Relaxed structures: SrTiSb

Biaxial strain was applied to SrTiSb in the (110) plane. Positive strain is tensile. Indices refer to the conventional cell of the ordered crystal (I4/mmm). The atoms and the rest of the lattice relaxed, so that the only stress is the imposed one.

SrTiSb (I4/mmm), relaxed in r2SCAN+SOC (our DFT code):
{"group": "I4/mmm", "cell": {"a": 4.38, "c": 17.315}, "sites": [["Sb", "4e", 0, 0, 0.3891], ["Sr", "4e", 0, 0, 0.1689], ["Ti", "4c", 0, 0.5, 0]]}

SrTiSb (I4/mmm), relaxed in OFR2 (VASP):
{"group": "I4/mmm", "cell": {"a": 4.34, "c": 17.169}, "sites": [["Sb", "4e", 0, 0, 0.3888], ["Sr", "4e", 0, 0, 0.17], ["Ti", "4c", 0, 0.5, 0]]}

SrTiSb (I4/mmm), relaxed in HSE06 (our DFT code):
{"group": "I4/mmm", "cell": {"a": 4.351, "c": 17.52}, "sites": [["Sb", "4e", 0, 0, 0.3915], ["Sr", "4e", 0, 0, 0.1684], ["Ti", "4c", 0, 0.5, 0]]}

SrTiSb (I4/mmm), -0.5% biaxial strain in the (110) plane, relaxed in r2SCAN (our DFT code):
{"group": "Fmmm", "cell": {"a": 6.168, "b": 6.211, "c": 17.197}, "sites": [["Sb", "8i", 0, 0, 0.3884], ["Sr", "8i", 0, 0, 0.1695], ["Ti", "8e", 0.25, 0.25, 0]]}

SrTiSb (I4/mmm), -0.5% biaxial strain in the (110) plane, relaxed in PBEsol (our DFT code):
{"group": "Fmmm", "cell": {"a": 6.053, "b": 6.094, "c": 17.248}, "sites": [["Sb", "8i", 0, 0, 0.39], ["Sr", "8i", 0, 0, 0.1707], ["Ti", "8e", 0.25, 0.25, 0]]}

SrTiSb (I4/mmm), -0.5% biaxial strain in the (110) plane, relaxed in r2SCAN+SOC (our DFT code):
{"group": "Fmmm", "cell": {"a": 6.163, "b": 6.205, "c": 17.228}, "sites": [["Sb", "8i", 0, 0, 0.3886], ["Sr", "8i", 0, 0, 0.1695], ["Ti", "8e", 0.25, 0.25, 0]]}

SrTiSb (I4/mmm), -0.5% biaxial strain in the (110) plane, relaxed in OFR2 (VASP):
{"group": "Fmmm", "cell": {"a": 6.106, "b": 6.148, "c": 17.088}, "sites": [["Sb", "8i", 0, 0, 0.3882], ["Sr", "8i", 0, 0, 0.1705], ["Ti", "8e", 0.25, 0.25, 0]]}

SrTiSb (I4/mmm), -0.5% biaxial strain in the (110) plane, relaxed in HSE06 (our DFT code):
{"group": "Fmmm", "cell": {"a": 6.122, "b": 6.161, "c": 17.435}, "sites": [["Sb", "8i", 0, 0, 0.391], ["Sr", "8i", 0, 0, 0.1689], ["Ti", "8e", 0.25, 0.25, 0]]}

SrTiSb (I4/mmm), +0.5% biaxial strain in the (110) plane, relaxed in r2SCAN (our DFT code):
{"group": "Fmmm", "cell": {"a": 6.188, "b": 6.23, "c": 17.369}, "sites": [["Sb", "8i", 0, 0, 0.3895], ["Sr", "8i", 0, 0, 0.1685], ["Ti", "8e", 0.25, 0.25, 0]]}

SrTiSb (I4/mmm), +0.5% biaxial strain in the (110) plane, relaxed in PBEsol (our DFT code):
{"group": "Fmmm", "cell": {"a": 6.073, "b": 6.114, "c": 17.422}, "sites": [["Sb", "8i", 0, 0, 0.3911], ["Sr", "8i", 0, 0, 0.1695], ["Ti", "8e", 0.25, 0.25, 0]]}

SrTiSb (I4/mmm), +0.5% biaxial strain in the (110) plane, relaxed in r2SCAN+SOC (our DFT code):
{"group": "Fmmm", "cell": {"a": 6.183, "b": 6.225, "c": 17.401}, "sites": [["Sb", "8i", 0, 0, 0.3897], ["Sr", "8i", 0, 0, 0.1684], ["Ti", "8e", 0.25, 0.25, 0]]}

SrTiSb (I4/mmm), +0.5% biaxial strain in the (110) plane, relaxed in OFR2 (VASP):
{"group": "Fmmm", "cell": {"a": 6.125, "b": 6.167, "c": 17.26}, "sites": [["Sb", "8i", 0, 0, 0.3893], ["Sr", "8i", 0, 0, 0.1695], ["Ti", "8e", 0.25, 0.25, 0]]}

SrTiSb (I4/mmm), +0.5% biaxial strain in the (110) plane, relaxed in HSE06 (our DFT code):
{"group": "Fmmm", "cell": {"a": 6.143, "b": 6.183, "c": 17.611}, "sites": [["Sb", "8i", 0, 0, 0.3921], ["Sr", "8i", 0, 0, 0.1677], ["Ti", "8e", 0.25, 0.25, 0]]}

SrTiSb (I4/mmm), +1% biaxial strain in the (110) plane, relaxed in r2SCAN (our DFT code):
{"group": "Fmmm", "cell": {"a": 6.177, "b": 6.261, "c": 17.456}, "sites": [["Sb", "8i", 0, 0, 0.3901], ["Sr", "8i", 0, 0, 0.168], ["Ti", "8e", 0.25, 0.25, 0]]}

SrTiSb (I4/mmm), +1% biaxial strain in the (110) plane, relaxed in PBEsol (our DFT code):
{"group": "Fmmm", "cell": {"a": 6.062, "b": 6.144, "c": 17.508}, "sites": [["Sb", "8i", 0, 0, 0.3917], ["Sr", "8i", 0, 0, 0.169], ["Ti", "8e", 0.25, 0.25, 0]]}

SrTiSb (I4/mmm), +1% biaxial strain in the (110) plane, relaxed in r2SCAN+SOC (our DFT code):
{"group": "Fmmm", "cell": {"a": 6.173, "b": 6.256, "c": 17.488}, "sites": [["Sb", "8i", 0, 0, 0.3903], ["Sr", "8i", 0, 0, 0.1679], ["Ti", "8e", 0.25, 0.25, 0]]}

SrTiSb (I4/mmm), +1% biaxial strain in the (110) plane, relaxed in OFR2 (VASP):
{"group": "Fmmm", "cell": {"a": 6.115, "b": 6.198, "c": 17.346}, "sites": [["Sb", "8i", 0, 0, 0.39], ["Sr", "8i", 0, 0, 0.169], ["Ti", "8e", 0.25, 0.25, 0]]}

SrTiSb (I4/mmm), +1% biaxial strain in the (110) plane, relaxed in HSE06 (our DFT code):
{"group": "Fmmm", "cell": {"a": 6.135, "b": 6.214, "c": 17.698}, "sites": [["Sb", "8i", 0, 0, 0.3928], ["Sr", "8i", 0, 0, 0.1671], ["Ti", "8e", 0.25, 0.25, 0]]}

SrTiSb (I4/mmm), +1% biaxial strain in the (110) plane, other dimensions held, relaxed in r2SCAN (our DFT code):
{"group": "Fmmm", "cell": {"a": 6.199, "b": 6.261, "c": 17.456}, "sites": [["Sb", "8i", 0, 0, 0.3901], ["Sr", "8i", 0, 0, 0.1677], ["Ti", "8e", 0.25, 0.25, 0]]}

SrTiSb (I4/mmm), +1% biaxial strain in the (110) plane, other dimensions held, relaxed in PBEsol (our DFT code):
{"group": "Fmmm", "cell": {"a": 6.083, "b": 6.144, "c": 17.508}, "sites": [["Sb", "8i", 0, 0, 0.3918], ["Sr", "8i", 0, 0, 0.1687], ["Ti", "8e", 0.25, 0.25, 0]]}

SrTiSb (I4/mmm), +1% biaxial strain in the (110) plane, other dimensions held, relaxed in r2SCAN+SOC (our DFT code):
{"group": "Fmmm", "cell": {"a": 6.194, "b": 6.256, "c": 17.488}, "sites": [["Sb", "8i", 0, 0, 0.3903], ["Sr", "8i", 0, 0, 0.1677], ["Ti", "8e", 0.25, 0.25, 0]]}

SrTiSb (I4/mmm), +1% biaxial strain in the (110) plane, other dimensions held, relaxed in OFR2 (VASP):
{"group": "Fmmm", "cell": {"a": 6.137, "b": 6.198, "c": 17.346}, "sites": [["Sb", "8i", 0, 0, 0.39], ["Sr", "8i", 0, 0, 0.1688], ["Ti", "8e", 0.25, 0.25, 0]]}

SrTiSb (I4/mmm), +1% biaxial strain in the (110) plane, other dimensions held, relaxed in HSE06 (our DFT code):
{"group": "Fmmm", "cell": {"a": 6.153, "b": 6.214, "c": 17.698}, "sites": [["Sb", "8i", 0, 0, 0.3928], ["Sr", "8i", 0, 0, 0.167], ["Ti", "8e", 0.25, 0.25, 0]]}
